Relaxed structures: In2TeS

Hydrostatic pressure was applied to In2TeS. The atoms and the lattice relaxed at each pressure.

In2TeS (Ama2), at 2 GPa, relaxed in LDA (VASP):
{"group": "Ama2", "cell": {"a": 6.637, "b": 11.043, "c": 10.967}, "sites": [["In", "4a", 0, 0, 0.5131], ["In", "4a", 0, 0, 0.9898], ["In", "8c", 0.0008, 0.2418, 0.7585], ["S", "4b", 0.25, 0.0722, 0.7489], ["S", "4b", 0.25, 0.262, 0.4258], ["Te", "4b", 0.25, 0.2504, 0.0547], ["Te", "4b", 0.25, 0.4438, 0.7507]]}

In2TeS (Ama2), at 4 GPa, relaxed in LDA (VASP):
{"group": "Ama2", "cell": {"a": 6.602, "b": 10.822, "c": 10.758}, "sites": [["In", "4a", 0, 0, 0.5118], ["In", "4a", 0, 0, 0.9891], ["In", "8c", 0.001, 0.241, 0.7597], ["S", "4b", 0.25, 0.0675, 0.7479], ["S", "4b", 0.25, 0.2591, 0.4307], ["Te", "4b", 0.25, 0.25, 0.0525], ["Te", "4b", 0.25, 0.4468, 0.7487]]}

In2TeS (Ama2), at 6 GPa, relaxed in LDA (VASP):
{"group": "Ama2", "cell": {"a": 6.562, "b": 10.651, "c": 10.606}, "sites": [["In", "4a", 0, 0, 0.5105], ["In", "4a", 0, 0, 0.9887], ["In", "8c", 0.0011, 0.24, 0.7606], ["S", "4b", 0.25, 0.0634, 0.7468], ["S", "4b", 0.25, 0.2571, 0.4344], ["Te", "4b", 0.25, 0.2496, 0.0509], ["Te", "4b", 0.25, 0.4489, 0.7475]]}
